Crystal record: SbGa2As3 (Imm2)

This crystal was modelled from InGa2As3 (Imm2; itself made from GaAs by substitution) by replacing In by Sb.

PBE: plane-wave DFT (our DFT code), gave the structure
r2SCAN: meta-GGA DFT (our DFT code), at the PBE geometry

Computing times, on virtual CPUs of a shared Intel Xeon (Granite Rapids) server
Method | k-points | One run
PBE (our DFT code) | 10×10×10 | 3.2 min on 2 CPUs
r2SCAN (our DFT code) | 10×10×10 | 4 min on 1 CPU
One run is the wall time to compute the 6-atom cell from scratch, at fixed geometry with those k-points, plus any analysis of its bands, orbitals and charges, which differs between methods.

The cell's proportions changed by 29% as it relaxed. The density of states is a broadened average over interpolated bands, and can be 20% or more from the value at the Fermi level itself.

The crystal is orthorhombic (Imm2). Its primitive cell in fractional coordinates:
a, b, c = 4.051, 5.32, 7.972 Å; α, β, γ = 70.51°, 104.72°, 90°
Ga 0.6685 0.3416 0.337
Ga 0.3315 0.6786 0.663
As 0.5 0.7024 0
As 0.1821 0.0588 0.3641
As 0.8179 0.423 0.6359
Sb 0 0.0456 0

Property | Method and value
Formation energy (eV/atom) | PBE gives −0.057
Volume per atom (Å³) | PBE gives 26.00
Density of states at E_F (states/eV per atom) | PBE gives 0.20, r2SCAN gives 0.13

It has no band gap in PBE. Local-orbital LDA in the program CP2K disagrees on the volume per atom, giving 23.42 Å³. The machine-learned potential MACE-MPA-0 has no result, as it relaxes the crystal to another structure.